Magnetic moments of CaFeTaO5 (C2/c)

The starting structure is that of CaAlTaO5 (Cc), with Al replaced by Fe.

Method
VASP relaxed the atoms and the lattice in PBE+U, with PBE PAW potentials (O, Ca_pv, Fe_pv, Ta_pv), a 520 eV cutoff, Gaussian smearing of 0.05 eV, U = 5.3 eV on Fe d and 5×5×3 k-points along the computed cell's own vectors. r2SCAN was run once at that geometry, with no U, from the same starting spins. The spins are collinear and spin–orbit coupling is left out, so no moment has an orbital part. An atom's moment is the part within a sphere round it, so the atoms' moments needn't add up to the cell's. In a test, such moments on V to Ni lay typically 0.2 to 0.4 μB from measured ordered moments. In a test, a search of spin orders like the one below ended with antiparallel spins for three in four known antiferromagnets, and with parallel ones for seven in eight ferromagnets.

Computing times, on virtual CPUs of a shared server
Method | k-points | Work | Runs | Total CPU time
PBE+U (VASP) | 5×5×3 | 1 cell of 16 atoms, relaxed | 5 | 49 min
r2SCAN (VASP) | 5×5×3 | 1 cell of 16 atoms, fixed geometry | 1 | 24 min
A total includes any relaxation, mostly from another method's geometry, and further runs for band edges, spin states, other properties or references, whose cells and meshes can differ.

The PBE+U formation energy is against the pure elements, each relaxed by the same method but with no U on Fe. It includes the fitted corrections of Wang et al. (2021) that the Materials Project uses: −0.687 eV for each O and −2.256 eV for each Fe. In a test on known compounds, such values lay typically 0.05 eV per atom from measured enthalpies, and over 0.18 in one case of ten. It doesn't show whether the crystal is stable against other compounds.

Structure
The crystal is monoclinic (C2/c). Its 16-atom cell in JSON:
{"lattice_angstrom": [[3.4975, -4.5887, -0.0066], [3.4975, 4.5887, -0.0066], [-3.2139, 0.0, 6.8685]], "species": ["O", "O", "O", "O", "O", "O", "O", "O", "O", "O", "Ca", "Ca", "Fe", "Fe", "Ta", "Ta"], "fractional": [[0.9338, 0.0637, 0.7527], [0.0637, 0.9338, 0.2527], [0.3481, 0.2565, 0.0936], [0.741, 0.6494, 0.4119], [0.6494, 0.741, 0.9119], [0.2565, 0.3481, 0.5936], [0.6991, 0.1092, 0.4086], [0.8883, 0.2984, 0.0968], [0.2984, 0.8883, 0.5968], [0.1092, 0.6991, 0.9086], [0.675, 0.3225, 0.7527], [0.3225, 0.675, 0.2527], [0.6802, 0.3173, 0.2527], [0.3173, 0.6802, 0.7527], [0.9988, 0.9988, 0.5027], [0.9988, 0.9988, 0.0027]]}

Spin moments in μB, in the same order of atoms:
PBE+U: 0.01 −0.01 0.13 0.13 −0.13 −0.13 0.10 0.10 −0.10 −0.10 0.00 0.00 4.22 −4.22 0.00 0.00
r2SCAN: 0.02 −0.02 0.17 0.17 −0.17 −0.17 0.14 0.14 −0.14 −0.14 0.00 0.00 4.01 −4.01 0.00 0.00

Results
Property | Method and value
Net spin moment of the 16-atom cell | PBE+U gives 0.00 μB, r2SCAN gives 0.00 μB
Formation energy | PBE+U gives −2.913 eV/atom
Volume | PBE+U gives 13.77 Å³ per atom

In PBE+U the state given has antiparallel spins that cancel, and a gap at the computed k-points. Its spins started with sizes of 5 μB on Fe. The crystal was first relaxed from a start with parallel spins, and one other pattern of signs was then tried at that geometry. That lay 12 meV per atom of Fe below the first state, so it was relaxed in its turn and is the one given. The first had parallel spins, with a net moment of 10.00 μB for this cell. An order that wasn't tried may lie lower. The relaxation kept the symmetry of the atoms and their starting spins. Any distortions of under 0.02 Å were then averaged out. The crystal started in the space group Cc and ended in C2/c. That change may belong to this one state at 0 K, and need not be seen in a sample.